Relaxed structures: RhAl

A uniaxial stress strained RhAl along [111]. Positive strain is tensile. The atoms and the rest of the lattice relaxed, so that the only stress is the imposed one.

RhAl (Pm-3m), relaxed in WC (SIESTA):
{"group": "Pm-3m", "cell": {"a": 2.986}, "sites": [["Al", "1a", 0, 0, 0], ["Rh", "1b", 0.5, 0.5, 0.5]]}

RhAl (Pm-3m), -0.5% uniaxial strain along [111], relaxed in PBEsol (our DFT code):
{"group": "R-3m", "cell": {"a": 4.208, "c": 5.122}, "sites": [["Al", "3a", 0, 0, 0], ["Rh", "3b", 0, 0, 0.5]]}

RhAl (Pm-3m), -0.5% uniaxial strain along [111], relaxed in LDA (VASP):
{"group": "R-3m", "cell": {"a": 4.182, "c": 5.089}, "sites": [["Al", "3a", 0, 0, 0], ["Rh", "3b", 0, 0, 0.5]]}

RhAl (Pm-3m), -0.5% uniaxial strain along [111], relaxed in r2SCAN (our DFT code):
{"group": "R-3m", "cell": {"a": 4.217, "c": 5.132}, "sites": [["Al", "3a", 0, 0, 0], ["Rh", "3b", 0, 0, 0.5]]}

RhAl (Pm-3m), -0.5% uniaxial strain along [111], relaxed in WC (SIESTA):
{"group": "R-3m", "cell": {"a": 4.227, "c": 5.145}, "sites": [["Al", "3a", 0, 0, 0], ["Rh", "3b", 0, 0, 0.5]]}

RhAl (Pm-3m), -1% uniaxial strain along [111], relaxed in PBEsol (our DFT code):
{"group": "R-3m", "cell": {"a": 4.214, "c": 5.096}, "sites": [["Al", "3a", 0, 0, 0], ["Rh", "3b", 0, 0, 0.5]]}

RhAl (Pm-3m), -1% uniaxial strain along [111], relaxed in LDA (VASP):
{"group": "R-3m", "cell": {"a": 4.188, "c": 5.064}, "sites": [["Al", "3a", 0, 0, 0], ["Rh", "3b", 0, 0, 0.5]]}

RhAl (Pm-3m), -1% uniaxial strain along [111], relaxed in r2SCAN (our DFT code):
{"group": "R-3m", "cell": {"a": 4.222, "c": 5.106}, "sites": [["Al", "3a", 0, 0, 0], ["Rh", "3b", 0, 0, 0.5]]}

RhAl (Pm-3m), -1% uniaxial strain along [111], relaxed in WC (SIESTA):
{"group": "R-3m", "cell": {"a": 4.233, "c": 5.119}, "sites": [["Al", "3a", 0, 0, 0], ["Rh", "3b", 0, 0, 0.5]]}

RhAl (Pm-3m), -1.5% uniaxial strain along [111], relaxed in PBEsol (our DFT code):
{"group": "R-3m", "cell": {"a": 4.22, "c": 5.07}, "sites": [["Al", "3a", 0, 0, 0], ["Rh", "3b", 0, 0, 0.5]]}

RhAl (Pm-3m), -1.5% uniaxial strain along [111], relaxed in LDA (VASP):
{"group": "R-3m", "cell": {"a": 4.193, "c": 5.038}, "sites": [["Al", "3a", 0, 0, 0], ["Rh", "3b", 0, 0, 0.5]]}

RhAl (Pm-3m), -1.5% uniaxial strain along [111], relaxed in r2SCAN (our DFT code):
{"group": "R-3m", "cell": {"a": 4.228, "c": 5.08}, "sites": [["Al", "3a", 0, 0, 0], ["Rh", "3b", 0, 0, 0.5]]}

RhAl (Pm-3m), -1.5% uniaxial strain along [111], relaxed in WC (SIESTA):
{"group": "R-3m", "cell": {"a": 4.238, "c": 5.094}, "sites": [["Al", "3a", 0, 0, 0], ["Rh", "3b", 0, 0, 0.5]]}

RhAl (Pm-3m), -1.5% uniaxial strain along [111], other dimensions held, relaxed in PBEsol (our DFT code):
{"group": "R-3m", "cell": {"a": 4.203, "c": 5.07}, "sites": [["Al", "3a", 0, 0, 0], ["Rh", "3b", 0, 0, 0.5]]}

RhAl (Pm-3m), -1.5% uniaxial strain along [111], other dimensions held, relaxed in LDA (VASP):
{"group": "R-3m", "cell": {"a": 4.176, "c": 5.038}, "sites": [["Al", "3a", 0, 0, 0], ["Rh", "3b", 0, 0, 0.5]]}

RhAl (Pm-3m), -1.5% uniaxial strain along [111], other dimensions held, relaxed in r2SCAN (our DFT code):
{"group": "R-3m", "cell": {"a": 4.211, "c": 5.08}, "sites": [["Al", "3a", 0, 0, 0], ["Rh", "3b", 0, 0, 0.5]]}

RhAl (Pm-3m), -1.5% uniaxial strain along [111], other dimensions held, relaxed in WC (SIESTA):
{"group": "R-3m", "cell": {"a": 4.222, "c": 5.094}, "sites": [["Al", "3a", 0, 0, 0], ["Rh", "3b", 0, 0, 0.5]]}
